Relaxed structures: Sn3GeSi2

In Sn3GeSi2, one Sn atom in 18 (site 2 of 6) was replaced by As, In or Pb. All runs used one cell of 36 atoms, in which the atoms and the lattice relaxed.

Sn3GeSi2 (Cm), relaxed in r2SCAN:
{"group": "Cm", "cell": {"a": 14.087, "b": 4.281, "c": 12.126, "beta": 115.25}, "sites": [["Ge", "2a", 0.0156, 0.5, 0.3957], ["Ge", "2a", 0.3275, 0, 0.9096], ["Si", "2a", 0.1604, 0.5, 0.0738], ["Si", "2a", 0.1746, 0.5, 0.5816], ["Si", "2a", 0.3329, 0.5, 0.5544], ["Si", "2a", 0.4897, 0.5, 0.7376], ["Sn", "2a", 0.0017, 0, 0.263], ["Sn", "2a", 0.1602, 0, 0.698], ["Sn", "2a", 0.1718, 0, 0.2013], ["Sn", "2a", 0.3263, 0.5, 0.0351], ["Sn", "2a", 0.344, 0, 0.4351], ["Sn", "2a", 0.4953, 0, 0.8648]]}

Sn3GeSi2 (Cm), relaxed in PBEsol:
{"group": "Cm", "cell": {"a": 14.03, "b": 4.271, "c": 12.09, "beta": 115.14}, "sites": [["Ge", "2a", 0.016, 0.5, 0.396], ["Ge", "2a", 0.3274, 0, 0.9094], ["Si", "2a", 0.1601, 0.5, 0.0736], ["Si", "2a", 0.1747, 0.5, 0.582], ["Si", "2a", 0.3326, 0.5, 0.5543], ["Si", "2a", 0.4895, 0.5, 0.7372], ["Sn", "2a", 0.0016, 0, 0.263], ["Sn", "2a", 0.1601, 0, 0.6979], ["Sn", "2a", 0.1721, 0, 0.2015], ["Sn", "2a", 0.3267, 0.5, 0.0354], ["Sn", "2a", 0.3439, 0, 0.4353], ["Sn", "2a", 0.4954, 0, 0.8645]]}

Sn3GeSi2 (Cm), relaxed in HSE06:
{"group": "Cm", "cell": {"a": 14.091, "b": 4.274, "c": 12.127, "beta": 115.33}, "sites": [["Ge", "2a", 0.0152, 0.5, 0.3953], ["Ge", "2a", 0.3276, 0, 0.9093], ["Si", "2a", 0.1608, 0.5, 0.0742], ["Si", "2a", 0.1746, 0.5, 0.5816], ["Si", "2a", 0.333, 0.5, 0.5545], ["Si", "2a", 0.49, 0.5, 0.7378], ["Sn", "2a", 0.0015, 0, 0.2623], ["Sn", "2a", 0.1599, 0, 0.6977], ["Sn", "2a", 0.1717, 0, 0.2017], ["Sn", "2a", 0.3261, 0.5, 0.0349], ["Sn", "2a", 0.344, 0, 0.4353], ["Sn", "2a", 0.4956, 0, 0.8652]]}

Sn3GeSi2 (Cm), relaxed in r2SCANh+SOC:
{"group": "Cm", "cell": {"a": 14.06, "b": 4.265, "c": 12.101, "beta": 115.31}, "sites": [["Ge", "2a", 0.0152, 0.5, 0.3953], ["Ge", "2a", 0.3276, 0, 0.9095], ["Si", "2a", 0.1608, 0.5, 0.0741], ["Si", "2a", 0.1744, 0.5, 0.5814], ["Si", "2a", 0.3329, 0.5, 0.5544], ["Si", "2a", 0.49, 0.5, 0.7379], ["Sn", "2a", 0.0015, 0, 0.2625], ["Sn", "2a", 0.1602, 0, 0.698], ["Sn", "2a", 0.1717, 0, 0.2017], ["Sn", "2a", 0.3262, 0.5, 0.0349], ["Sn", "2a", 0.344, 0, 0.435], ["Sn", "2a", 0.4955, 0, 0.8653]]}

As substituting for Sn (site 2 of 6) in Sn3GeSi2 (Cm), 1 in 18, relaxed in r2SCAN:
36
Lattice="7.0323 6.4148 -0.0168 -7.0323 6.4148 0.0168 -5.1402 0 10.968" pbc="T T T"
Ge -5.098 4.298 1.014
Ge -5.098 8.531 1.014
Ge 2.007 6.415 1.065
Sn -0.67 2.133 1.493
Sn -0.61 6.415 1.5
Sn -0.67 10.697 1.493
Si -1.206 4.281 2.881
Si -8.34 6.415 2.913
Si -1.206 8.549 2.881
Sn -3.809 4.26 3.312
As 3.216 6.415 3.323
Sn -3.809 8.57 3.312
Si 2.462 4.346 4.539
Si 2.462 8.483 4.539
Si -4.635 6.415 4.578
Si 0.09 4.311 4.863
Si -7.006 6.415 4.889
Si 0.09 8.519 4.863
Sn -0.674 2.157 6.179
Sn -0.722 6.415 6.195
Sn -0.674 10.673 6.179
Ge -3.301 2.121 6.603
Ge -3.352 6.415 6.617
Ge -3.301 10.708 6.603
Sn -3.811 4.271 8.073
Sn 3.24 6.415 8.069
Sn -3.811 8.558 8.073
Sn -6.513 4.271 8.767
Sn 0.516 6.415 8.753
Sn -6.513 8.559 8.767
Si -7.031 2.141 10.164
Si -6.985 6.415 10.165
Si -7.031 10.689 10.164
Sn -2.53 4.267 10.603
Sn -9.529 6.415 10.6
Sn -2.53 8.563 10.603

As substituting for Sn (site 2 of 6) in Sn3GeSi2 (Cm), 1 in 18, relaxed in PBEsol:
36
Lattice="7.0158 6.393 -0.0148 -7.0158 6.393 0.0148 -5.1251 0 10.9295" pbc="T T T"
Ge -5.089 4.285 1.011
Ge -5.089 8.501 1.011
Ge 1.996 6.393 1.066
Sn -0.672 2.125 1.49
Sn -0.614 6.393 1.502
Sn -0.672 10.661 1.49
Si -1.206 4.264 2.874
Si -8.328 6.393 2.903
Si -1.206 8.522 2.874
Sn -3.797 4.242 3.302
As 3.212 6.393 3.309
Sn -3.797 8.544 3.302
Si 2.458 4.34 4.521
Si 2.458 8.446 4.521
Si -4.628 6.393 4.555
Si 0.095 4.301 4.846
Si 0.095 8.485 4.846
Si -6.989 6.393 4.868
Sn -0.661 2.153 6.155
Sn -0.725 6.393 6.174
Sn -0.661 10.633 6.155
Ge -3.282 2.114 6.578
Ge -3.349 6.393 6.593
Ge -3.282 10.673 6.578
Sn -3.803 4.255 8.045
Sn -3.803 8.531 8.045
Sn -10.788 6.393 8.074
Sn -6.498 4.255 8.736
Sn 0.521 6.393 8.718
Sn -6.498 8.531 8.736
Si -7.011 2.131 10.128
Si -6.96 6.393 10.13
Si -7.011 10.655 10.128
Sn -2.523 4.251 10.564
Sn -9.499 6.393 10.561
Sn -2.523 8.535 10.564

As substituting for Sn (site 2 of 6) in Sn3GeSi2 (Cm), 1 in 18, relaxed in HSE06:
36
Lattice="7.0139 6.4044 -0.0208 -7.0139 6.4044 0.0208 -5.133 0 10.9615" pbc="T T T"
Ge -5.085 4.286 1.019
Ge -5.085 8.522 1.019
Ge 2.004 6.404 1.061
Sn -0.674 2.126 1.49
Sn -0.611 6.404 1.495
Sn -0.674 10.683 1.49
Si -1.206 4.273 2.876
Si -8.324 6.404 2.913
Si -1.206 8.535 2.876
Sn -3.797 4.253 3.318
As 3.205 6.404 3.323
Sn -3.797 8.555 3.318
Si 2.459 4.332 4.534
Si 2.459 8.477 4.534
Si -4.625 6.404 4.575
Si 0.088 4.299 4.858
Si -6.995 6.404 4.889
Si 0.088 8.51 4.858
Sn -0.675 2.152 6.173
Sn -0.72 6.404 6.184
Sn -0.675 10.657 6.173
Ge -3.294 2.121 6.603
Ge -3.343 6.404 6.617
Ge -3.294 10.688 6.603
Sn -3.806 4.264 8.074
Sn -10.797 6.404 8.105
Sn -3.806 8.544 8.074
Sn 0.512 6.404 8.738
Sn -6.504 4.264 8.761
Sn -6.504 8.544 8.761
Si -7.02 2.135 10.154
Si -6.977 6.404 10.157
Si -7.02 10.674 10.154
Sn -2.529 4.265 10.594
Sn -9.511 6.404 10.602
Sn -2.529 8.544 10.594

In substituting for Sn (site 2 of 6) in Sn3GeSi2 (Cm), 1 in 18, relaxed in r2SCAN:
36
Lattice="7.0531 6.424 -0.0153 -7.0531 6.424 0.0153 -5.1531 0 10.9592" pbc="T T T"
Ge -5.08 4.272 0.998
Ge 1.97 6.424 1.025
Ge -5.08 8.575 0.998
Sn -0.618 2.13 1.485
Sn -0.624 6.424 1.466
Sn -0.618 10.718 1.485
Si -1.212 4.279 2.869
Si -8.264 6.424 2.896
Si -1.212 8.569 2.869
Sn -3.82 4.277 3.325
In 3.267 6.424 3.327
Sn -3.82 8.571 3.325
Si 2.42 4.289 4.559
Si -4.604 6.424 4.597
Si 2.42 8.559 4.559
Si 0.06 4.27 4.876
Si -6.973 6.424 4.879
Si 0.06 8.578 4.876
Sn -0.726 2.133 6.18
Sn -0.7 6.424 6.18
Sn -0.726 10.715 6.18
Ge -3.348 2.141 6.61
Ge -3.319 6.424 6.631
Ge -3.348 10.707 6.61
Sn -3.817 4.279 8.085
Sn 3.224 6.424 8.057
Sn -3.817 8.569 8.085
Sn 0.512 6.424 8.741
Sn -6.538 4.28 8.753
Sn -6.538 8.567 8.753
Si -7.05 6.424 10.146
Si -7.037 2.138 10.158
Si -7.037 10.709 10.158
Sn -2.523 4.306 10.582
Sn -9.583 6.424 10.583
Sn -2.523 8.542 10.582

In substituting for Sn (site 2 of 6) in Sn3GeSi2 (Cm), 1 in 18, relaxed in PBEsol:
36
Lattice="7.0274 6.406 -0.0141 -7.0274 6.406 0.0141 -5.1324 0 10.9191" pbc="T T T"
Ge -5.06 4.26 0.995
Ge 1.967 6.406 1.036
Ge -5.06 8.552 0.995
Sn -0.618 2.124 1.482
Sn -0.624 6.406 1.462
Sn -0.618 10.688 1.482
Si -1.209 4.267 2.857
Si -8.237 6.406 2.885
Si -1.209 8.545 2.857
Sn -3.803 4.265 3.316
In 3.262 6.406 3.325
Sn -3.803 8.547 3.316
Si 2.411 4.28 4.536
Si 2.411 8.532 4.536
Si -4.586 6.406 4.577
Si 0.06 4.257 4.859
Si -6.945 6.406 4.86
Si 0.06 8.555 4.859
Sn -0.724 2.126 6.153
Sn -0.695 6.406 6.153
Sn -0.724 10.686 6.153
Ge -3.337 2.136 6.585
Ge -3.305 6.406 6.608
Ge -3.337 10.676 6.585
Sn 3.215 6.406 8.028
Sn -3.799 4.267 8.058
Sn -3.799 8.545 8.058
Sn -6.515 4.268 8.716
Sn 0.509 6.406 8.707
Sn -6.515 8.544 8.716
Si -7.008 2.133 10.119
Si -7.02 6.406 10.106
Si -7.008 10.679 10.119
Sn -2.512 4.297 10.545
Sn -9.547 6.406 10.543
Sn -2.512 8.515 10.545

In substituting for Sn (site 2 of 6) in Sn3GeSi2 (Cm), 1 in 18, relaxed in HSE06:
36
Lattice="7.0533 6.4044 -0.0137 -7.0533 6.4044 0.0137 -5.1507 0 10.9761" pbc="T T T"
Ge -5.074 4.257 1.001
Ge 1.98 6.404 1.036
Ge -5.074 8.552 1.001
Sn -0.616 2.123 1.483
Sn -0.621 6.404 1.464
Sn -0.616 10.686 1.483
Si -1.21 4.267 2.875
Si -8.258 6.404 2.902
Si -1.21 8.542 2.875
Sn -3.813 4.262 3.328
In 3.275 6.404 3.329
Sn -3.813 8.547 3.328
Si 2.417 4.277 4.572
Si -4.605 6.404 4.604
Si 2.417 8.531 4.572
Si 0.059 4.255 4.883
Si -6.972 6.404 4.883
Si 0.059 8.554 4.883
Sn -0.73 2.125 6.192
Sn -0.702 6.404 6.192
Sn -0.73 10.684 6.192
Ge -3.353 2.139 6.619
Ge -3.322 6.404 6.639
Ge -3.353 10.67 6.619
Sn -3.817 4.265 8.104
Sn 3.228 6.404 8.077
Sn -3.817 8.543 8.104
Sn -6.543 4.268 8.761
Sn 0.514 6.404 8.752
Sn -6.543 8.541 8.761
Si -7.032 2.133 10.173
Si -7.043 6.404 10.164
Si -7.032 10.676 10.173
Sn -2.522 4.297 10.591
Sn -9.58 6.404 10.596
Sn -2.522 8.512 10.591

Pb substituting for Sn (site 2 of 6) in Sn3GeSi2 (Cm), 1 in 18, relaxed in r2SCAN:
36
Lattice="7.0561 6.4327 -0.016 -7.0561 6.4327 0.016 -5.1562 0 10.9956" pbc="T T T"
Ge 1.943 6.433 0.945
Ge -5.079 4.284 1
Ge -5.079 8.582 1
Sn -0.618 2.151 1.48
Sn -0.643 6.433 1.482
Sn -0.618 10.714 1.48
Si -1.207 4.287 2.886
Si -8.204 6.433 2.889
Si -1.207 8.578 2.886
Sn -3.819 4.296 3.326
Pb 3.244 6.433 3.313
Sn -3.819 8.569 3.326
Si 2.417 4.248 4.613
Si -4.61 6.433 4.613
Si 2.417 8.617 4.613
Si 0.05 4.282 4.901
Si -6.98 6.433 4.916
Si 0.05 8.583 4.901
Sn -0.721 2.139 6.208
Sn -0.708 6.433 6.21
Sn -0.721 10.727 6.208
Ge -3.329 6.433 6.65
Ge -3.344 2.147 6.653
Ge -3.344 10.719 6.653
Sn -3.826 4.29 8.105
Sn 3.222 6.433 8.087
Sn -3.826 8.576 8.105
Sn -6.543 4.29 8.787
Sn 0.513 6.433 8.774
Sn -6.543 8.575 8.787
Si -7.036 2.144 10.189
Si -7.051 6.433 10.188
Si -7.036 10.721 10.189
Sn -2.519 4.287 10.594
Sn -9.587 6.433 10.616
Sn -2.519 8.579 10.594

Pb substituting for Sn (site 2 of 6) in Sn3GeSi2 (Cm), 1 in 18, relaxed in PBEsol:
36
Lattice="7.0363 6.4098 -0.0135 -7.0363 6.4098 0.0135 -5.1379 0 10.9948" pbc="T T T"
Ge -5.063 4.268 1.005
Ge 1.942 6.41 0.953
Ge -5.063 8.551 1.005
Sn -0.617 2.144 1.479
Sn -0.641 6.41 1.481
Sn -0.617 10.675 1.479
Si -1.206 4.272 2.89
Si -8.179 6.41 2.89
Si -1.206 8.548 2.89
Sn -3.805 4.28 3.325
Pb 3.242 6.41 3.312
Sn -3.805 8.539 3.325
Si 2.409 4.235 4.615
Si -4.596 6.41 4.613
Si 2.409 8.584 4.615
Si 0.051 4.267 4.898
Si -6.956 6.41 4.911
Si 0.051 8.553 4.898
Sn -0.718 2.131 6.209
Sn -0.705 6.41 6.212
Sn -0.718 10.689 6.209
Ge -3.335 2.138 6.647
Ge -3.32 6.41 6.645
Ge -3.335 10.681 6.647
Sn -3.805 4.274 8.108
Sn 3.22 6.41 8.094
Sn -3.805 8.546 8.108
Sn -6.52 4.275 8.78
Sn 0.513 6.41 8.771
Sn -6.52 8.544 8.78
Si -7.013 2.137 10.19
Si -7.027 6.41 10.188
Si -7.013 10.682 10.19
Sn -2.512 4.271 10.591
Sn -9.559 6.41 10.611
Sn -2.512 8.549 10.591

Pb substituting for Sn (site 2 of 6) in Sn3GeSi2 (Cm), 1 in 18, relaxed in HSE06:
36
Lattice="7.058 6.4221 -0.0214 -7.058 6.4221 0.0214 -5.166 0 10.9898" pbc="T T T"
Ge 1.942 6.422 0.948
Ge -5.085 4.277 1.007
Ge -5.085 8.567 1.007
Sn -0.623 2.147 1.475
Sn -0.646 6.422 1.477
Sn -0.623 10.697 1.475
Si -1.214 4.28 2.881
Si -8.218 6.422 2.89
Si -1.214 8.564 2.881
Sn -3.819 4.289 3.33
Pb 3.245 6.422 3.31
Sn -3.819 8.555 3.33
Si 2.416 4.245 4.606
Si -4.616 6.422 4.612
Si 2.416 8.599 4.606
Si 0.045 4.275 4.894
Si -6.988 6.422 4.915
Si 0.045 8.569 4.894
Sn -0.724 2.136 6.201
Sn -0.712 6.422 6.202
Sn -0.724 10.709 6.201
Ge -3.344 2.143 6.653
Ge -3.331 6.422 6.651
Ge -3.344 10.702 6.653
Sn -3.832 4.282 8.108
Sn 3.218 6.422 8.085
Sn -3.832 8.562 8.108
Sn -6.548 4.283 8.78
Sn 0.509 6.422 8.762
Sn -6.548 8.561 8.78
Si -7.05 2.141 10.18
Si -7.063 6.422 10.178
Si -7.05 10.703 10.18
Sn -2.526 4.279 10.59
Sn -9.595 6.422 10.618
Sn -2.526 8.565 10.59

Pb substituting for Sn (site 2 of 6) in Sn3GeSi2 (Cm), 1 in 18, relaxed in r2SCANh+SOC:
36
Lattice="7.0424 6.407 -0.0206 -7.0424 6.407 0.0206 -5.1535 0 10.9648" pbc="T T T"
Ge 1.939 6.407 0.948
Ge -5.074 4.268 1.003
Ge -5.074 8.547 1.003
Sn -0.62 2.142 1.472
Sn -0.641 6.407 1.473
Sn -0.62 10.672 1.472
Si -1.21 4.27 2.874
Si -8.202 6.407 2.883
Si -1.21 8.544 2.874
Sn -3.812 4.278 3.318
Pb 3.237 6.407 3.302
Sn -3.812 8.536 3.318
Si 2.413 4.237 4.596
Si -4.605 6.407 4.603
Si 2.413 8.578 4.596
Si 0.047 4.266 4.884
Si -6.973 6.407 4.904
Si 0.047 8.548 4.884
Sn -0.723 2.131 6.189
Sn -0.712 6.407 6.191
Sn -0.723 10.683 6.189
Ge -3.336 2.137 6.637
Ge -3.324 6.407 6.635
Ge -3.336 10.677 6.637
Sn -3.822 4.272 8.088
Sn 3.212 6.407 8.066
Sn -3.822 8.542 8.088
Sn 0.509 6.407 8.742
Sn -6.532 4.273 8.76
Sn -6.532 8.541 8.76
Si -7.033 2.136 10.157
Si -7.045 6.407 10.156
Si -7.033 10.678 10.157
Sn -2.521 4.269 10.568
Sn -9.573 6.407 10.593
Sn -2.521 8.545 10.568
